Magnetic moments of CuCr2O4 (Fd-3m)

The starting structure is Materials Project mp-504573.

Method
VASP relaxed the atoms and the lattice in PBE+U, with PBE PAW potentials (O, Cr_pv, Cu), a 520 eV cutoff, Gaussian smearing of 0.05 eV, U = 3.7 eV on Cr d and 5×5×5 k-points along the computed cell's own vectors. r2SCAN was run once at that geometry, with no U, from the same starting spins. Its potential for Cr has the 3p shell in the core. The spins are collinear and spin–orbit coupling is left out, so no moment has an orbital part. An atom's moment is the part within a sphere round it, so the atoms' moments needn't add up to the cell's. In a test, such moments on V to Ni lay typically 0.2 to 0.4 μB from measured ordered moments. In a test, a search of spin orders like the one below ended with antiparallel spins for three in four known antiferromagnets, and with parallel ones for seven in eight ferromagnets.

Computing times, on virtual CPUs of a shared Intel Xeon server
Method | k-points | Work | Runs | Total CPU time
PBE+U (VASP) | 5×5×5 | 1 cell of 14 atoms, relaxed | 5 | 78 min
r2SCAN (VASP) | 5×5×5 | 1 cell of 14 atoms, fixed geometry | 1 | 30 min
A total includes any relaxation, mostly from another method's geometry, and further runs for band edges, spin states, other properties or references, whose cells and meshes can differ.

In a metal, r2SCAN tends to overstate moments. The PBE+U formation energy is against the pure elements, each relaxed by the same method but with no U on Cr. It includes the fitted corrections of Wang et al. (2021) that the Materials Project uses: −0.687 eV for each O and −1.999 eV for each Cr. In a test on known compounds, such values lay typically 0.05 eV per atom from measured enthalpies, and over 0.18 in one case of ten. It doesn't show whether the crystal is stable against other compounds.

Structure
The crystal is cubic, Fd-3m (No. 227, origin choice 1), with a = 8.454 Å. These and the sites are of the conventional cell, and the computed one has 14 atoms.

Element | Site | Position | Spin moment in PBE+U (μB) | Spin moment in r2SCAN (μB)
O | 32e | 0.1128, 0.1128, 0.3872 | −0.12 | −0.08
Cr | 16d | 0.1250, 0.1250, 0.6250 | 2.93 | 2.81
Cu | 8a | 0, 0, 0 | −0.52 | −0.46

Results
Property | Method and value
Net spin moment of the 14-atom cell | PBE+U gives 10.00 μB, r2SCAN gives 10.00 μB
Formation energy | PBE+U gives −1.933 eV/atom
Volume | PBE+U gives 10.79 Å³ per atom

In PBE+U the state given has antiparallel spins that don't cancel, and no gap or one of under 0.1 eV. Its spins started with sizes of 4 μB on Cr and 1 μB on Cu. The crystal was first relaxed from a start with parallel spins, and two other patterns of signs were then tried at that geometry. The first state is the one given. The nearest other had antiparallel spins that cancel, and lay 51 meV per atom of Cr or Cu above it. An order that wasn't tried may lie lower. The relaxation kept the symmetry of the atoms and their starting spins. Any distortions of under 0.02 Å were then averaged out.